Relaxed structures: Pt2Cu3

In Pt2Cu3, one Pt atom in 12 was replaced by Ga or Au. All runs used one cell of 30 atoms, in which the atoms and the lattice relaxed.

Pt2Cu3 (P42/m), relaxed in PBEsol:
{"group": "P4_2/m", "cell": {"a": 5.81, "c": 3.823}, "sites": [["Cu", "2c", 0, 0.5, 0], ["Cu", "4j", 0.3132, 0.3974, 0.5], ["Pt", "4j", 0.1048, 0.7843, 0.5]]}

Pt2Cu3 (P42/m), relaxed in r2SCAN+SOC:
{"group": "P4_2/m", "cell": {"a": 5.84, "c": 3.837}, "sites": [["Cu", "2c", 0, 0.5, 0], ["Cu", "4j", 0.3128, 0.3979, 0.5], ["Pt", "4j", 0.1058, 0.7844, 0.5]]}

Pt2Cu3 (P42/m), relaxed in HSE06:
{"group": "P4_2/m", "cell": {"a": 5.856, "c": 3.883}, "sites": [["Cu", "2c", 0, 0.5, 0], ["Cu", "4j", 0.3101, 0.3972, 0.5], ["Pt", "4j", 0.1043, 0.7864, 0.5]]}

Pt2Cu3 (P42/m), relaxed in HSE12s:
{"group": "P4_2/m", "cell": {"a": 5.859, "c": 3.89}, "sites": [["Cu", "2c", 0, 0.5, 0], ["Cu", "4j", 0.3091, 0.397, 0.5], ["Pt", "4j", 0.1038, 0.7872, 0.5]]}

Ga substituting for Pt in Pt2Cu3 (P42/m), 1 in 12, relaxed in r2SCAN:
30
Lattice="5.8437 0.0065 0 0.0066 5.877 0 0 0 11.4116" pbc="T T T"
Ga 1.121 0.549 0
Cu 3.463 1.772 0
Cu 0.014 2.951 0
Cu 2.343 3.983 0
Pt 4.545 5.235 0
Cu 2.92 0.028 1.882
Pt 5.25 1.281 1.862
Cu 1.826 2.341 1.886
Cu 4.021 3.534 1.908
Pt 0.656 4.631 1.869
Pt 1.273 0.634 3.789
Cu 3.527 1.847 3.8
Cu 0.008 2.948 3.794
Cu 2.341 4.051 3.806
Pt 4.592 5.27 3.789
Cu 2.929 0.01 5.706
Pt 5.232 1.281 5.706
Cu 1.835 2.352 5.706
Cu 4.036 3.548 5.706
Pt 0.63 4.617 5.706
Pt 1.273 0.634 7.623
Cu 3.527 1.847 7.612
Cu 0.008 2.948 7.617
Cu 2.341 4.051 7.606
Pt 4.592 5.27 7.623
Cu 2.92 0.028 9.53
Pt 5.25 1.281 9.549
Cu 1.826 2.341 9.525
Cu 4.021 3.534 9.503
Pt 0.656 4.631 9.543

Ga substituting for Pt in Pt2Cu3 (P42/m), 1 in 12, relaxed in PBEsol:
30
Lattice="5.8169 0.0059 0 0.0059 5.8456 0 0 0 11.3581" pbc="T T T"
Ga 1.135 0.552 0
Cu 3.458 1.77 0
Cu 0.013 2.933 0
Cu 2.33 3.97 0
Pt 4.532 5.212 0
Cu 2.905 0.025 1.873
Pt 5.229 1.268 1.856
Cu 1.818 2.328 1.88
Cu 4.002 3.516 1.899
Pt 0.643 4.607 1.864
Pt 1.261 0.623 3.771
Cu 3.51 1.835 3.782
Cu 0.007 2.931 3.777
Cu 2.328 4.029 3.789
Pt 4.574 5.247 3.772
Cu 2.914 0.009 5.679
Pt 5.213 1.268 5.679
Cu 1.825 2.337 5.679
Cu 4.015 3.529 5.679
Pt 0.619 4.596 5.679
Pt 1.261 0.623 7.587
Cu 3.51 1.835 7.576
Cu 0.007 2.931 7.581
Cu 2.328 4.029 7.569
Pt 4.574 5.247 7.586
Cu 2.905 0.025 9.485
Pt 5.229 1.268 9.502
Cu 1.818 2.328 9.479
Cu 4.002 3.516 9.459
Pt 0.643 4.607 9.494

Ga substituting for Pt in Pt2Cu3 (P42/m), 1 in 12, relaxed in HSE06:
30
Lattice="5.8698 0.0075 0 0.0075 5.9065 0 0 0 11.5074" pbc="T T T"
Ga 1.077 0.518 0
Cu 3.491 1.777 0
Cu 0.012 2.966 0
Cu 2.35 4.019 0
Pt 4.571 5.271 0
Cu 2.934 0.027 1.904
Pt 5.285 1.275 1.879
Cu 1.822 2.354 1.91
Cu 4.057 3.557 1.927
Pt 0.651 4.662 1.887
Pt 1.266 0.627 3.819
Cu 3.546 1.84 3.834
Cu 0.01 2.963 3.832
Cu 2.353 4.091 3.839
Pt 4.63 5.309 3.824
Cu 2.942 0.011 5.754
Pt 5.267 1.275 5.754
Cu 1.826 2.363 5.754
Cu 4.072 3.57 5.754
Pt 0.625 4.659 5.754
Pt 1.266 0.627 7.688
Cu 3.546 1.84 7.673
Cu 0.01 2.963 7.676
Cu 2.353 4.091 7.668
Pt 4.63 5.309 7.683
Cu 2.934 0.027 9.604
Pt 5.285 1.275 9.628
Cu 1.822 2.354 9.598
Cu 4.057 3.557 9.58
Pt 0.651 4.662 9.621

Ga substituting for Pt in Pt2Cu3 (P42/m), 1 in 12, relaxed in HSE12s:
30
Lattice="5.8799 0.0073 0 0.0073 5.915 0 0 0 11.5162" pbc="T T T"
Ga 1.052 0.505 0
Cu 3.499 1.775 0
Cu 0.01 2.972 0
Cu 2.351 4.029 0
Pt 4.575 5.279 0
Cu 2.94 0.026 1.91
Pt 5.296 1.273 1.88
Cu 1.82 2.358 1.914
Cu 4.072 3.562 1.93
Pt 0.652 4.674 1.887
Pt 1.264 0.628 3.822
Cu 3.554 1.835 3.839
Cu 0.012 2.968 3.836
Cu 2.358 4.105 3.843
Pt 4.644 5.317 3.828
Cu 2.949 0.011 5.758
Pt 5.279 1.273 5.758
Cu 1.822 2.367 5.758
Cu 4.087 3.575 5.758
Pt 0.627 4.672 5.758
Pt 1.264 0.628 7.695
Cu 3.554 1.835 7.678
Cu 0.012 2.968 7.68
Cu 2.358 4.105 7.674
Pt 4.644 5.317 7.688
Cu 2.94 0.026 9.606
Pt 5.296 1.273 9.636
Cu 1.82 2.358 9.602
Cu 4.072 3.562 9.586
Pt 0.652 4.674 9.629

Au substituting for Pt in Pt2Cu3 (P42/m), 1 in 12, relaxed in r2SCAN:
30
Lattice="5.838 0.0005 0 0.0005 5.844 0 0 0 11.5754" pbc="T T T"
Au 1.291 0.632 0
Cu 3.561 1.844 0
Cu 5.831 2.943 0
Cu 2.314 3.981 0
Pt 4.543 5.223 0
Pt 5.207 1.275 1.94
Cu 4.005 3.528 1.941
Pt 0.613 4.566 1.937
Cu 1.835 2.33 1.961
Cu 2.926 5.835 1.957
Pt 1.259 0.616 3.852
Cu 3.516 1.828 3.871
Cu 0.001 2.921 3.869
Cu 2.323 4.018 3.87
Pt 4.578 5.224 3.867
Cu 2.915 0.001 5.788
Pt 5.22 1.264 5.788
Cu 1.825 2.319 5.788
Cu 4.012 3.519 5.788
Pt 0.622 4.58 5.788
Pt 1.259 0.616 7.723
Cu 3.516 1.828 7.705
Cu 0.001 2.921 7.707
Cu 2.323 4.018 7.705
Pt 4.578 5.224 7.708
Pt 5.207 1.275 9.635
Cu 1.835 2.33 9.614
Cu 4.005 3.528 9.635
Pt 0.613 4.566 9.638
Cu 2.926 5.835 9.619

Au substituting for Pt in Pt2Cu3 (P42/m), 1 in 12, relaxed in PBEsol:
30
Lattice="5.8107 -0.0003 0 -0.0003 5.8132 0 0 0 11.5134" pbc="T T T"
Au 1.281 0.622 0
Cu 3.542 1.834 0
Cu 5.805 2.924 0
Cu 2.304 3.965 0
Pt 4.53 5.2 0
Pt 5.189 1.262 1.928
Cu 1.826 2.317 1.948
Cu 3.986 3.508 1.93
Pt 0.603 4.547 1.927
Cu 2.911 5.805 1.944
Pt 1.249 0.607 3.832
Cu 3.499 1.818 3.849
Cu 0 2.906 3.847
Cu 2.31 3.996 3.849
Pt 4.56 5.202 3.846
Cu 2.901 0.001 5.757
Pt 5.201 1.252 5.757
Cu 1.816 2.307 5.757
Cu 3.992 3.5 5.757
Pt 0.611 4.56 5.757
Pt 1.249 0.607 7.682
Cu 3.499 1.818 7.665
Cu 0 2.906 7.666
Cu 2.31 3.996 7.665
Pt 4.56 5.202 7.667
Pt 5.189 1.262 9.585
Cu 1.826 2.317 9.566
Cu 3.986 3.508 9.584
Pt 0.603 4.547 9.587
Cu 2.911 5.805 9.57

Au substituting for Pt in Pt2Cu3 (P42/m), 1 in 12, relaxed in r2SCAN+SOC:
30
Lattice="5.8432 0.0001 0 0.0001 5.847 0 0 0 11.5427" pbc="T T T"
Au 1.289 0.633 0
Cu 3.56 1.843 0
Cu 5.837 2.942 0
Cu 2.32 3.99 0
Pt 4.555 5.226 0
Pt 5.213 1.27 1.934
Cu 4.012 3.526 1.934
Pt 0.613 4.574 1.932
Cu 2.928 5.838 1.949
Cu 1.834 2.334 1.954
Pt 1.255 0.616 3.842
Cu 3.515 1.826 3.858
Cu 0 2.922 3.857
Cu 2.327 4.022 3.858
Pt 4.587 5.227 3.856
Cu 2.917 0 5.771
Pt 5.224 1.259 5.771
Cu 1.824 2.323 5.771
Cu 4.017 3.517 5.771
Pt 0.62 4.587 5.771
Pt 1.255 0.616 7.701
Cu 3.515 1.826 7.684
Cu 0 2.922 7.686
Cu 2.327 4.022 7.684
Pt 4.587 5.227 7.687
Pt 5.213 1.27 9.609
Cu 1.834 2.334 9.589
Cu 4.012 3.526 9.609
Pt 0.613 4.574 9.611
Cu 2.928 5.838 9.593

Au substituting for Pt in Pt2Cu3 (P42/m), 1 in 12, relaxed in HSE06:
30
Lattice="5.8595 0.0019 0 0.0019 5.8679 0 0 0 11.6812" pbc="T T T"
Au 1.281 0.624 0
Cu 3.578 1.835 0
Cu 5.856 2.957 0
Cu 2.324 4.018 0
Pt 4.577 5.255 0
Pt 5.237 1.267 1.958
Cu 1.823 2.339 1.982
Cu 4.038 3.544 1.96
Pt 0.607 4.6 1.956
Cu 2.939 5.861 1.975
Pt 1.248 0.61 3.888
Cu 3.531 1.817 3.907
Cu 0 2.933 3.905
Cu 2.33 4.052 3.906
Pt 4.61 5.256 3.903
Cu 2.925 0.001 5.841
Pt 5.248 1.255 5.841
Cu 1.815 2.326 5.841
Cu 4.045 3.536 5.841
Pt 0.615 4.614 5.841
Pt 1.248 0.61 7.794
Cu 3.531 1.817 7.775
Cu 0 2.933 7.776
Cu 2.33 4.052 7.775
Pt 4.61 5.256 7.778
Pt 5.237 1.267 9.724
Cu 1.823 2.339 9.699
Cu 4.038 3.544 9.722
Pt 0.607 4.6 9.725
Cu 2.939 5.861 9.706

Au substituting for Pt in Pt2Cu3 (P42/m), 1 in 12, relaxed in HSE12s:
30
Lattice="5.8647 0.0025 0 0.0025 5.8736 0 0 0 11.699" pbc="T T T"
Au 1.278 0.624 0
Cu 3.584 1.832 0
Cu 5.861 2.961 0
Cu 2.326 4.029 0
Pt 4.587 5.262 0
Pt 5.243 1.264 1.961
Cu 1.818 2.341 1.987
Cu 4.049 3.549 1.963
Pt 0.607 4.609 1.959
Cu 2.942 5.867 1.979
Pt 1.244 0.608 3.893
Cu 3.535 1.812 3.913
Cu 5.865 2.938 3.911
Cu 2.331 4.063 3.912
Pt 4.619 5.262 3.909
Cu 2.928 0.001 5.849
Pt 5.254 1.252 5.849
Cu 1.809 2.327 5.849
Cu 4.056 3.541 5.849
Pt 0.615 4.623 5.849
Pt 1.244 0.608 7.806
Cu 3.535 1.812 7.786
Cu 5.865 2.938 7.788
Cu 2.331 4.063 7.787
Pt 4.619 5.262 7.79
Pt 5.243 1.264 9.738
Cu 1.818 2.341 9.712
Cu 4.049 3.549 9.736
Pt 0.607 4.609 9.74
Cu 2.942 5.867 9.72
